Relaxed structures: InGa2PAs2

Films of InGa2PAs2 with (100) faces were cut to different thicknesses. Each has the bulk's composition, and bare surfaces. Indices refer to the conventional cell of the ordered crystal (Imm2). On the tetragonal axes of the simpler crystal in which P and As aren't told apart, (100) is of the type {100}. The in-plane lattice was held at the bulk's, and all atoms relaxed.

The (100) surface of InGa2PAs2 (Imm2), 4.0 Å film, relaxed in PBEsol (VASP):
12
Lattice="17.2567 0 0 0 4.0536 0 0 0 15.0183" pbc="T T F"
As 15.491 0 6.176
As 4.086 0 6.297
P 9.977 0 6.291
Ga 14.532 2.027 7.164
Ga 3.11 2.027 7.267
In 8.889 2.027 7.253
In 0.26 0 7.765
Ga 11.738 0 7.751
Ga 5.903 0 7.855
P 1.349 2.027 8.728
As 12.714 2.027 8.721
As 6.863 2.027 8.842

The (100) surface of InGa2PAs2 (Imm2), 6.1 Å film, relaxed in PBEsol (VASP):
18
Lattice="17.2567 0 0 0 4.0536 0 0 0 17.0365" pbc="T T F"
As 15.735 0 6.164
As 4.274 0 6.282
P 10.272 0 6.344
In 8.896 2.027 6.823
Ga 3.066 2.027 6.922
Ga 14.556 2.027 6.858
Ga 5.401 0 8.518
Ga 11.284 0 8.518
In 17.024 0 8.518
P 1.336 2.027 8.518
As 6.862 2.027 8.518
As 12.747 2.027 8.518
Ga 3.066 2.027 10.115
In 8.896 2.027 10.213
Ga 14.556 2.027 10.179
P 10.272 0 10.692
As 4.274 0 10.755
As 15.735 0 10.873

The (100) surface of InGa2PAs2 (Imm2), 8.1 Å film, relaxed in PBEsol (VASP):
24
Lattice="17.2567 0 0 0 4.0536 0 0 0 19.0548" pbc="T T F"
As 4.137 0 6.244
As 15.753 0 6.202
P 10.371 0 6.296
In 9.036 2.027 6.882
Ga 14.632 2.027 7
Ga 3.043 2.027 7.071
Ga 5.513 0 8.291
Ga 11.425 0 8.405
As 6.928 2.027 8.393
In 17.111 0 8.475
As 12.838 2.027 8.634
P 1.383 2.027 8.699
As 4.209 0 10.421
P 10.011 0 10.356
Ga 2.797 2.027 10.65
In 8.482 2.027 10.58
As 15.556 0 10.662
Ga 14.142 2.027 10.764
Ga 11.672 0 11.984
Ga 6.004 0 12.055
In 0.408 0 12.173
P 1.742 2.027 12.758
As 12.765 2.027 12.811
As 7.124 2.027 12.852
